Relaxed structures: BaPtP

One point defect at a time was put into BaPtP: P vacancy; Ba vacancy; Pt vacancy. The perfect cell has 24 atoms. Its lattice was held, and the atoms relaxed.

BaPtP (P213), relaxed in LDA:
{"group": "P2_13", "cell": {"a": 6.453}, "sites": [["Ba", "4a", 0.1385, 0.8615, 0.3615], ["P", "4a", 0.0835, 0.4165, 0.5835], ["Pt", "4a", 0.1508, 0.6508, 0.8492]]}

A neutral P vacancy in BaPtP (P213), 24-atom cell, relaxed in LDA:
{"group": "R3", "cell": {"a": 9.126, "c": 22.355}, "sites": [["Ba", "3a", 0, 0, 0.4306], ["Ba", "3a", 0, 0, 0.9253], ["Ba", "9b", 0.0067, 0.2561, 0.1878], ["Ba", "9b", 0.0083, 0.253, 0.6935], ["P", "3a", 0, 0, 0.2887], ["P", "9b", 0.0524, 0.7782, 0.0653], ["P", "9b", 0.0558, 0.6028, 0.2405], ["Pt", "3a", 0, 0, 0.0723], ["Pt", "3a", 0, 0, 0.5807], ["Pt", "9b", 0.0702, 0.7134, 0.4769], ["Pt", "9b", 0.1059, 0.7048, 0.9728]]}

A neutral P vacancy in BaPtP (P213), 24-atom cell, relaxed in r2SCAN:
{"group": "R3", "cell": {"a": 9.29, "c": 22.756}, "sites": [["Ba", "3a", 0, 0, 0.43], ["Ba", "3a", 0, 0, 0.9259], ["Ba", "9b", 0.0064, 0.2566, 0.1882], ["Ba", "9b", 0.009, 0.2543, 0.6929], ["P", "3a", 0, 0, 0.2894], ["P", "9b", 0.0524, 0.7787, 0.0649], ["P", "9b", 0.0562, 0.6038, 0.2405], ["Pt", "3a", 0, 0, 0.0718], ["Pt", "3a", 0, 0, 0.5808], ["Pt", "9b", 0.063, 0.7122, 0.4773], ["Pt", "9b", 0.1058, 0.7038, 0.9729]]}

A neutral Ba vacancy in BaPtP (P213), 24-atom cell, relaxed in LDA:
{"group": "R3", "cell": {"a": 9.126, "c": 22.355}, "sites": [["Ba", "3a", 0, 0, 0.5677], ["Ba", "9b", 0.0018, 0.256, 0.8089], ["Ba", "9b", 0.0898, 0.3992, 0.9798], ["P", "3a", 0, 0, 0.2043], ["P", "3a", 0, 0, 0.7057], ["P", "9b", 0.1043, 0.7095, 0.0987], ["P", "9b", 0.1129, 0.7234, 0.5969], ["Pt", "3a", 0, 0, 0.4258], ["Pt", "3a", 0, 0, 0.9236], ["Pt", "9b", 0.03, 0.7651, 0.6913], ["Pt", "9b", 0.0376, 0.7684, 0.1924]]}

A neutral Ba vacancy in BaPtP (P213), 24-atom cell, relaxed in r2SCAN:
{"group": "R3", "cell": {"a": 9.29, "c": 22.756}, "sites": [["Ba", "3a", 0, 0, 0.5676], ["Ba", "9b", 0.0035, 0.2574, 0.8089], ["Ba", "9b", 0.0893, 0.398, 0.98], ["P", "3a", 0, 0, 0.2034], ["P", "3a", 0, 0, 0.7052], ["P", "9b", 0.1037, 0.7077, 0.0989], ["P", "9b", 0.1119, 0.7223, 0.5969], ["Pt", "3a", 0, 0, 0.4262], ["Pt", "3a", 0, 0, 0.9241], ["Pt", "9b", 0.0282, 0.7642, 0.6913], ["Pt", "9b", 0.0367, 0.7683, 0.1921]]}

A neutral Pt vacancy in BaPtP (P213), 24-atom cell, relaxed in LDA:
{"group": "R3", "cell": {"a": 9.126, "c": 22.355}, "sites": [["Ba", "3a", 0, 0, 0.4364], ["Ba", "3a", 0, 0, 0.9291], ["Ba", "9b", 0.0191, 0.2618, 0.191], ["Ba", "9b", 0.0205, 0.2602, 0.6867], ["P", "3a", 0, 0, 0.295], ["P", "3a", 0, 0, 0.7898], ["P", "9b", 0.0414, 0.6092, 0.2361], ["P", "9b", 0.0556, 0.6088, 0.7363], ["Pt", "3a", 0, 0, 0.076], ["Pt", "9b", 0.0994, 0.6964, 0.4732], ["Pt", "9b", 0.1064, 0.7065, 0.9761]]}

A neutral Pt vacancy in BaPtP (P213), 24-atom cell, relaxed in r2SCAN:
{"group": "R3", "cell": {"a": 9.29, "c": 22.756}, "sites": [["Ba", "3a", 0, 0, 0.4373], ["Ba", "3a", 0, 0, 0.929], ["Ba", "9b", 0.0194, 0.2622, 0.1911], ["Ba", "9b", 0.0209, 0.2603, 0.6863], ["P", "3a", 0, 0, 0.2961], ["P", "3a", 0, 0, 0.7898], ["P", "9b", 0.0368, 0.6103, 0.2358], ["P", "9b", 0.0563, 0.6099, 0.7362], ["Pt", "3a", 0, 0, 0.0757], ["Pt", "9b", 0.0991, 0.6938, 0.4728], ["Pt", "9b", 0.1084, 0.7077, 0.9766]]}
